Relaxed structures: NiV2Se6

Sheets with different numbers of layers were taken from layered NiV2Se6, stacked as in the bulk. Each sheet stands free in vacuum, and its atoms and in-plane lattice relaxed.

NiV2Se6 (C2/m), relaxed in r2SCAN+D3(BJ):
{"group": "C2/m", "cell": {"a": 12.336, "b": 3.218, "c": 10.048, "beta": 117.58}, "sites": [["Ni", "2a", 0, 0, 0], ["Se", "4i", 0.0038, 0, 0.2315], ["Se", "4i", 0.1643, 0.5, 0.5417], ["Se", "4i", 0.2096, 0, 0.1236], ["V", "4i", 0.1739, 0.5, 0.2871]]}

A sheet of NiV2Se6 (C2/m), 1 layer, relaxed in r2SCAN+D3(BJ):
9
Lattice="9.1251 -0.0126 0 -0.563 3.1682 0 0 0 16.6893" pbc="T T F"
Se 1.369 0.243 6.515
Se 4.275 0.76 7.046
Se 6.738 2.831 6.989
V 2.312 2.045 7.955
Ni 0 0 8.345
V 6.25 1.111 8.734
Se 4.287 2.396 9.643
Se 1.825 0.324 9.7
Se 7.193 2.912 10.174

A sheet of NiV2Se6 (C2/m), 1 layer, relaxed in rVV10:
9
Lattice="9.2545 -0.008 0 -0.5694 3.2039 0 0 0 16.6893" pbc="T T F"
Se 1.38 0.245 6.47
Se 4.333 0.77 7.011
Se 6.83 2.866 6.959
V 2.334 2.067 7.947
Ni 0 0 8.345
V 6.351 1.129 8.743
Se 1.855 0.33 9.73
Se 4.352 2.426 9.679
Se 7.305 2.951 10.219

A sheet of NiV2Se6 (C2/m), 2 layers, relaxed in r2SCAN+D3(BJ):
18
Lattice="9.1478 -0.0095 0 -0.5633 3.17 0 0 0 22.8707" pbc="T T F"
Se 1.396 0.248 6.558
Se 6.786 2.841 7.018
Se 4.307 0.765 7.085
V 2.343 2.052 7.992
Ni 0.025 0.004 8.384
V 6.283 1.117 8.755
Se 1.857 0.33 9.733
Se 4.323 2.403 9.679
Se 7.214 2.917 10.187
Se 0.151 1.662 12.684
Se 6.071 1.079 13.137
Se 3.041 2.176 13.192
V 1.645 0.292 14.116
Ni 7.903 1.404 14.487
V 5.021 2.527 14.879
Se 3.621 0.643 15.785
Se 0.578 1.738 15.853
Se 6.532 1.161 16.313

A sheet of NiV2Se6 (C2/m), 2 layers, relaxed in rVV10:
18
Lattice="9.287 -0.0053 0 -0.5704 3.21 0 0 0 22.8707" pbc="T T F"
Se 1.389 0.247 6.468
Se 6.867 2.876 6.942
Se 4.35 0.773 7.005
V 2.349 2.073 7.937
Ni 0.004 0.001 8.338
V 6.368 1.132 8.716
Se 1.869 0.332 9.715
Se 4.372 2.433 9.673
Se 7.31 2.955 10.186
Se 0.169 1.686 12.684
Se 6.18 1.098 13.156
Se 3.107 2.208 13.198
V 1.681 0.299 14.155
Ni 8.045 1.43 14.533
V 5.129 2.567 14.934
Se 3.699 0.657 15.865
Se 0.612 1.765 15.929
Se 6.661 1.184 16.403
